Crystal record: ScNbRuFe (P4mm)

ScNbRuFe was derived from ScTaRuFe (P4mm; itself made from TiFe by substitution) by replacing Ta by Nb.

How was it computed?
We optimised the atoms and lattice with plane-wave PBEsol in Quantum ESPRESSO, keeping the symmetry. We then ran r2SCAN (VASP) on the result. For comparison we relaxed it with the machine-learned potential SevenNet-l3i5.

Computing times, on virtual CPUs of a shared server
Method | k-points | One run
PBEsol (Quantum ESPRESSO) | 13×13×6 | 1.8 min on 8 CPUs
r2SCAN (VASP) | 13×13×6 | not given
SevenNet-l3i5 | n/a | under 1 s on 1 CPU
One run is the wall time to compute the 4-atom cell from scratch, at fixed geometry with those k-points, plus any analysis of its bands, orbitals and charges, which differs between methods.

The density of states is a broadened average over interpolated bands, and can be 20% or more from the value at the Fermi level itself. The spins were started parallel, and another order may lie lower.

Where are the atoms?
data_ScNbRuFe
_symmetry_space_group_name_H-M 'P4mm'
_symmetry_Int_Tables_number 99
_cell_length_a 3.092
_cell_length_b 3.092
_cell_length_c 6.24
_cell_angle_alpha 90
_cell_angle_beta 90
_cell_angle_gamma 90
loop_
_atom_site_label
_atom_site_fract_x
_atom_site_fract_y
_atom_site_fract_z
Sc1 0 0 0.0044
Fe1 0.5 0.5 0.2667
Ru1 0.5 0.5 0.7382
Nb1 0 0 0.4907

What does the calculation predict?
Formation energy (eV/atom): PBEsol gives −0.333, SevenNet-l3i5 gives −0.316
Spin moment per atom (μB): PBEsol gives 0.02, r2SCAN gives 0.07
Volume per atom (Å³): PBEsol gives 14.91, SevenNet-l3i5 gives 15.55
Bulk modulus (GPa): SevenNet-l3i5 gives 149
Density of states within 0.4 eV of E_F (states/eV per atom): PBEsol gives 0.51, r2SCAN gives 0.44

It has no band gap in PBEsol.

What is known of its stability?
At 0 K, SevenNet-l3i5 finds no imaginary vibration in a supercell of 16 atoms.